Relaxed structures: Cd5ZnSSe5

Biaxial strain was applied to Cd5ZnSSe5 in the (0001) plane. Positive strain is tensile. Indices refer to the conventional cell of the ordered crystal (R3). The atoms and the rest of the lattice relaxed, so that the only stress is the imposed one.

Cd5ZnSSe5 (R3), relaxed in HSE06:
{"group": "R3", "cell": {"a": 7.386, "c": 20.848}, "sites": [["Cd", "3a", 0, 0, 0.5001], ["Cd", "3a", 0, 0, 0.8327], ["Cd", "9b", 0.0138, 0.6703, 0.0008], ["S", "3a", 0, 0, 0.3773], ["Se", "3a", 0, 0, 0.0459], ["Se", "3a", 0, 0, 0.7057], ["Se", "9b", 0.0185, 0.6675, 0.873], ["Zn", "3a", 0, 0, 0.1651]]}

Cd5ZnSSe5 (R3), relaxed in r2SCAN+rVV10:
{"group": "R3", "cell": {"a": 7.328, "c": 20.701}, "sites": [["Cd", "3a", 0, 0, 0.1679], ["Cd", "3a", 0, 0, 0.4988], ["Cd", "9b", 0.0048, 0.6818, 0.666], ["S", "3a", 0, 0, 0.6218], ["Se", "3a", 0, 0, 0.2951], ["Se", "3a", 0, 0, 0.9537], ["Se", "9b", 0.0018, 0.6872, 0.7938], ["Zn", "3a", 0, 0, 0.8351]]}

Cd5ZnSSe5 (R3), relaxed in HSE12s:
{"group": "R3", "cell": {"a": 7.382, "c": 20.828}, "sites": [["Cd", "3a", 0, 0, 0.1671], ["Cd", "3a", 0, 0, 0.5001], ["Cd", "9b", 0.0035, 0.6802, 0.6658], ["S", "3a", 0, 0, 0.6229], ["Se", "3a", 0, 0, 0.2942], ["Se", "3a", 0, 0, 0.9542], ["Se", "9b", 0.0007, 0.6848, 0.7937], ["Zn", "3a", 0, 0, 0.8348]]}

Cd5ZnSSe5 (R3), -1% biaxial strain in the (0001) plane, relaxed in HSE06:
{"group": "R3", "cell": {"a": 7.312, "c": 21.021}, "sites": [["Cd", "3a", 0, 0, 0.168], ["Cd", "3a", 0, 0, 0.5008], ["Cd", "9b", 0.0042, 0.6804, 0.6665], ["S", "3a", 0, 0, 0.6224], ["Se", "3a", 0, 0, 0.2937], ["Se", "3a", 0, 0, 0.9531], ["Se", "9b", 0.0008, 0.6849, 0.7931], ["Zn", "3a", 0, 0, 0.8349]]}

Cd5ZnSSe5 (R3), -1% biaxial strain in the (0001) plane, relaxed in PBEsol:
{"group": "R3", "cell": {"a": 7.231, "c": 20.823}, "sites": [["Cd", "3a", 0, 0, 0.1684], ["Cd", "3a", 0, 0, 0.5004], ["Cd", "9b", 0.0048, 0.6814, 0.6667], ["S", "3a", 0, 0, 0.6218], ["Se", "3a", 0, 0, 0.294], ["Se", "3a", 0, 0, 0.9528], ["Se", "9b", 0.0012, 0.686, 0.793], ["Zn", "3a", 0, 0, 0.8351]]}

Cd5ZnSSe5 (R3), -1% biaxial strain in the (0001) plane, relaxed in r2SCAN:
{"group": "R3", "cell": {"a": 7.294, "c": 20.982}, "sites": [["Cd", "3a", 0, 0, 0.4998], ["Cd", "3a", 0, 0, 0.8314], ["Cd", "9b", 0.0147, 0.6719, 0], ["S", "3a", 0, 0, 0.3782], ["Se", "3a", 0, 0, 0.0475], ["Se", "3a", 0, 0, 0.7057], ["Se", "9b", 0.0199, 0.6682, 0.8735], ["Zn", "3a", 0, 0, 0.1651]]}

Cd5ZnSSe5 (R3), -1% biaxial strain in the (0001) plane, relaxed in r2SCAN+rVV10:
{"group": "R3", "cell": {"a": 7.255, "c": 20.891}, "sites": [["Cd", "3a", 0, 0, 0.5001], ["Cd", "3a", 0, 0, 0.8311], ["Cd", "9b", 0.0152, 0.6724, 0.9999], ["S", "3a", 0, 0, 0.3786], ["Se", "3a", 0, 0, 0.0476], ["Se", "3a", 0, 0, 0.7055], ["Se", "9b", 0.0202, 0.6686, 0.8736], ["Zn", "3a", 0, 0, 0.165]]}

Cd5ZnSSe5 (R3), -1% biaxial strain in the (0001) plane, relaxed in HSE12s:
{"group": "R3", "cell": {"a": 7.308, "c": 21.001}, "sites": [["Cd", "3a", 0, 0, 0.1679], ["Cd", "3a", 0, 0, 0.5009], ["Cd", "9b", 0.004, 0.6803, 0.6665], ["S", "3a", 0, 0, 0.6224], ["Se", "3a", 0, 0, 0.2936], ["Se", "3a", 0, 0, 0.9532], ["Se", "9b", 0.0007, 0.6846, 0.793], ["Zn", "3a", 0, 0, 0.8349]]}

Cd5ZnSSe5 (R3), -0.5% biaxial strain in the (0001) plane, relaxed in HSE06:
{"group": "R3", "cell": {"a": 7.349, "c": 20.932}, "sites": [["Cd", "3a", 0, 0, 0.4997], ["Cd", "3a", 0, 0, 0.8324], ["Cd", "9b", 0.0139, 0.6705, 0.0005], ["S", "3a", 0, 0, 0.3775], ["Se", "3a", 0, 0, 0.0463], ["Se", "3a", 0, 0, 0.706], ["Se", "9b", 0.0184, 0.6675, 0.8733], ["Zn", "3a", 0, 0, 0.165]]}

Cd5ZnSSe5 (R3), -0.5% biaxial strain in the (0001) plane, relaxed in PBEsol:
{"group": "R3", "cell": {"a": 7.268, "c": 20.733}, "sites": [["Cd", "3a", 0, 0, 0.5], ["Cd", "3a", 0, 0, 0.8321], ["Cd", "9b", 0.0146, 0.6711, 0.0003], ["S", "3a", 0, 0, 0.3779], ["Se", "3a", 0, 0, 0.0467], ["Se", "3a", 0, 0, 0.7057], ["Se", "9b", 0.0194, 0.6678, 0.8733], ["Zn", "3a", 0, 0, 0.1649]]}

Cd5ZnSSe5 (R3), -0.5% biaxial strain in the (0001) plane, relaxed in r2SCAN:
{"group": "R3", "cell": {"a": 7.331, "c": 20.891}, "sites": [["Cd", "3a", 0, 0, 0.1681], ["Cd", "3a", 0, 0, 0.4998], ["Cd", "9b", 0.0048, 0.6813, 0.6663], ["S", "3a", 0, 0, 0.6221], ["Se", "3a", 0, 0, 0.2945], ["Se", "3a", 0, 0, 0.9531], ["Se", "9b", 0.0014, 0.6867, 0.7935], ["Zn", "3a", 0, 0, 0.8349]]}

Cd5ZnSSe5 (R3), -0.5% biaxial strain in the (0001) plane, relaxed in r2SCAN+rVV10:
{"group": "R3", "cell": {"a": 7.292, "c": 20.795}, "sites": [["Cd", "3a", 0, 0, 0.1684], ["Cd", "3a", 0, 0, 0.4993], ["Cd", "9b", 0.0052, 0.6819, 0.6664], ["S", "3a", 0, 0, 0.6216], ["Se", "3a", 0, 0, 0.2948], ["Se", "3a", 0, 0, 0.953], ["Se", "9b", 0.0018, 0.687, 0.7935], ["Zn", "3a", 0, 0, 0.8351]]}

Cd5ZnSSe5 (R3), -0.5% biaxial strain in the (0001) plane, relaxed in HSE12s:
{"group": "R3", "cell": {"a": 7.345, "c": 20.915}, "sites": [["Cd", "3a", 0, 0, 0.4995], ["Cd", "3a", 0, 0, 0.8325], ["Cd", "9b", 0.0136, 0.6704, 0.0005], ["S", "3a", 0, 0, 0.3774], ["Se", "3a", 0, 0, 0.0463], ["Se", "3a", 0, 0, 0.7061], ["Se", "9b", 0.0181, 0.6674, 0.8733], ["Zn", "3a", 0, 0, 0.1651]]}

Cd5ZnSSe5 (R3), +0.5% biaxial strain in the (0001) plane, relaxed in HSE06:
{"group": "R3", "cell": {"a": 7.423, "c": 20.762}, "sites": [["Cd", "3a", 0, 0, 0.5005], ["Cd", "3a", 0, 0, 0.8331], ["Cd", "9b", 0.0138, 0.6701, 0.0012], ["S", "3a", 0, 0, 0.377], ["Se", "3a", 0, 0, 0.0454], ["Se", "3a", 0, 0, 0.7054], ["Se", "9b", 0.0185, 0.6675, 0.8727], ["Zn", "3a", 0, 0, 0.1652]]}

Cd5ZnSSe5 (R3), +0.5% biaxial strain in the (0001) plane, relaxed in PBEsol:
{"group": "R3", "cell": {"a": 7.341, "c": 20.552}, "sites": [["Cd", "3a", 0, 0, 0.501], ["Cd", "3a", 0, 0, 0.8329], ["Cd", "9b", 0.0145, 0.6706, 0.0011], ["S", "3a", 0, 0, 0.3775], ["Se", "3a", 0, 0, 0.0456], ["Se", "3a", 0, 0, 0.7051], ["Se", "9b", 0.0196, 0.6678, 0.8726], ["Zn", "3a", 0, 0, 0.1651]]}

Cd5ZnSSe5 (R3), +0.5% biaxial strain in the (0001) plane, relaxed in r2SCAN:
{"group": "R3", "cell": {"a": 7.404, "c": 20.71}, "sites": [["Cd", "3a", 0, 0, 0.5011], ["Cd", "3a", 0, 0, 0.8328], ["Cd", "9b", 0.0145, 0.6708, 0.0011], ["S", "3a", 0, 0, 0.3775], ["Se", "3a", 0, 0, 0.0459], ["Se", "3a", 0, 0, 0.7049], ["Se", "9b", 0.0202, 0.668, 0.8725], ["Zn", "3a", 0, 0, 0.1651]]}

Cd5ZnSSe5 (R3), +0.5% biaxial strain in the (0001) plane, relaxed in r2SCAN+rVV10:
{"group": "R3", "cell": {"a": 7.365, "c": 20.605}, "sites": [["Cd", "3a", 0, 0, 0.5017], ["Cd", "3a", 0, 0, 0.8326], ["Cd", "9b", 0.0151, 0.6711, 0.0011], ["S", "3a", 0, 0, 0.378], ["Se", "3a", 0, 0, 0.0457], ["Se", "3a", 0, 0, 0.7047], ["Se", "9b", 0.0206, 0.6684, 0.8725], ["Zn", "3a", 0, 0, 0.1649]]}

Cd5ZnSSe5 (R3), +0.5% biaxial strain in the (0001) plane, relaxed in HSE12s:
{"group": "R3", "cell": {"a": 7.418, "c": 20.742}, "sites": [["Cd", "3a", 0, 0, 0.1668], ["Cd", "3a", 0, 0, 0.4996], ["Cd", "9b", 0.0033, 0.6803, 0.6655], ["S", "3a", 0, 0, 0.6231], ["Se", "3a", 0, 0, 0.2945], ["Se", "3a", 0, 0, 0.9547], ["Se", "9b", 0.0007, 0.6849, 0.794], ["Zn", "3a", 0, 0, 0.8348]]}

Cd5ZnSSe5 (R3), +1% biaxial strain in the (0001) plane, relaxed in HSE06:
{"group": "R3", "cell": {"a": 7.46, "c": 20.677}, "sites": [["Cd", "3a", 0, 0, 0.1665], ["Cd", "3a", 0, 0, 0.4991], ["Cd", "9b", 0.0032, 0.6804, 0.6652], ["S", "3a", 0, 0, 0.6232], ["Se", "3a", 0, 0, 0.2949], ["Se", "3a", 0, 0, 0.955], ["Se", "9b", 0.0008, 0.6852, 0.7943], ["Zn", "3a", 0, 0, 0.8347]]}

Cd5ZnSSe5 (R3), +1% biaxial strain in the (0001) plane, relaxed in PBEsol:
{"group": "R3", "cell": {"a": 7.378, "c": 20.463}, "sites": [["Cd", "3a", 0, 0, 0.5014], ["Cd", "3a", 0, 0, 0.8333], ["Cd", "9b", 0.0145, 0.6703, 0.0014], ["S", "3a", 0, 0, 0.3772], ["Se", "3a", 0, 0, 0.0451], ["Se", "3a", 0, 0, 0.7048], ["Se", "9b", 0.0196, 0.6678, 0.8723], ["Zn", "3a", 0, 0, 0.1651]]}

Cd5ZnSSe5 (R3), +1% biaxial strain in the (0001) plane, relaxed in r2SCAN:
{"group": "R3", "cell": {"a": 7.441, "c": 20.619}, "sites": [["Cd", "3a", 0, 0, 0.1668], ["Cd", "3a", 0, 0, 0.4984], ["Cd", "9b", 0.0038, 0.6811, 0.6652], ["S", "3a", 0, 0, 0.6227], ["Se", "3a", 0, 0, 0.2953], ["Se", "3a", 0, 0, 0.9547], ["Se", "9b", 0.0013, 0.687, 0.7945], ["Zn", "3a", 0, 0, 0.8348]]}

Cd5ZnSSe5 (R3), +1% biaxial strain in the (0001) plane, relaxed in r2SCAN+rVV10:
{"group": "R3", "cell": {"a": 7.402, "c": 20.51}, "sites": [["Cd", "3a", 0, 0, 0.1669], ["Cd", "3a", 0, 0, 0.4978], ["Cd", "9b", 0.004, 0.6817, 0.6652], ["S", "3a", 0, 0, 0.6223], ["Se", "3a", 0, 0, 0.2956], ["Se", "3a", 0, 0, 0.9548], ["Se", "9b", 0.0016, 0.6874, 0.7945], ["Zn", "3a", 0, 0, 0.8351]]}

Cd5ZnSSe5 (R3), +1% biaxial strain in the (0001) plane, relaxed in HSE12s:
{"group": "R3", "cell": {"a": 7.455, "c": 20.657}, "sites": [["Cd", "3a", 0, 0, 0.1664], ["Cd", "3a", 0, 0, 0.4992], ["Cd", "9b", 0.003, 0.6803, 0.6651], ["S", "3a", 0, 0, 0.6233], ["Se", "3a", 0, 0, 0.2948], ["Se", "3a", 0, 0, 0.9551], ["Se", "9b", 0.0007, 0.6849, 0.7943], ["Zn", "3a", 0, 0, 0.8347]]}

Cd5ZnSSe5 (R3), +1% biaxial strain in the (0001) plane, other dimensions held, relaxed in HSE06:
{"group": "R3", "cell": {"a": 7.46, "c": 20.848}, "sites": [["Cd", "3a", 0, 0, 0.1668], ["Cd", "3a", 0, 0, 0.4998], ["Cd", "9b", 0.0033, 0.6802, 0.6654], ["S", "3a", 0, 0, 0.6232], ["Se", "3a", 0, 0, 0.2945], ["Se", "3a", 0, 0, 0.9545], ["Se", "9b", 0.0007, 0.6849, 0.794], ["Zn", "3a", 0, 0, 0.8347]]}

Cd5ZnSSe5 (R3), +1% biaxial strain in the (0001) plane, other dimensions held, relaxed in PBEsol:
{"group": "R3", "cell": {"a": 7.378, "c": 20.642}, "sites": [["Cd", "3a", 0, 0, 0.5006], ["Cd", "3a", 0, 0, 0.833], ["Cd", "9b", 0.0142, 0.6704, 0.0011], ["S", "3a", 0, 0, 0.3772], ["Se", "3a", 0, 0, 0.0457], ["Se", "3a", 0, 0, 0.7053], ["Se", "9b", 0.0193, 0.6676, 0.8726], ["Zn", "3a", 0, 0, 0.1652]]}

Cd5ZnSSe5 (R3), +1% biaxial strain in the (0001) plane, other dimensions held, relaxed in r2SCAN:
{"group": "R3", "cell": {"a": 7.441, "c": 20.802}, "sites": [["Cd", "3a", 0, 0, 0.1671], ["Cd", "3a", 0, 0, 0.4992], ["Cd", "9b", 0.0039, 0.6809, 0.6655], ["S", "3a", 0, 0, 0.6228], ["Se", "3a", 0, 0, 0.2949], ["Se", "3a", 0, 0, 0.9541], ["Se", "9b", 0.0011, 0.6866, 0.7941], ["Zn", "3a", 0, 0, 0.8347]]}

Cd5ZnSSe5 (R3), +1% biaxial strain in the (0001) plane, other dimensions held, relaxed in r2SCAN+rVV10:
{"group": "R3", "cell": {"a": 7.402, "c": 20.702}, "sites": [["Cd", "3a", 0, 0, 0.1672], ["Cd", "3a", 0, 0, 0.4987], ["Cd", "9b", 0.0042, 0.6813, 0.6656], ["S", "3a", 0, 0, 0.6224], ["Se", "3a", 0, 0, 0.2951], ["Se", "3a", 0, 0, 0.9542], ["Se", "9b", 0.0014, 0.687, 0.7941], ["Zn", "3a", 0, 0, 0.8349]]}

Cd5ZnSSe5 (R3), +1% biaxial strain in the (0001) plane, other dimensions held, relaxed in HSE12s:
{"group": "R3", "cell": {"a": 7.455, "c": 20.829}, "sites": [["Cd", "3a", 0, 0, 0.1667], ["Cd", "3a", 0, 0, 0.4999], ["Cd", "9b", 0.0031, 0.6801, 0.6654], ["S", "3a", 0, 0, 0.6233], ["Se", "3a", 0, 0, 0.2944], ["Se", "3a", 0, 0, 0.9547], ["Se", "9b", 0.0006, 0.6847, 0.794], ["Zn", "3a", 0, 0, 0.8347]]}
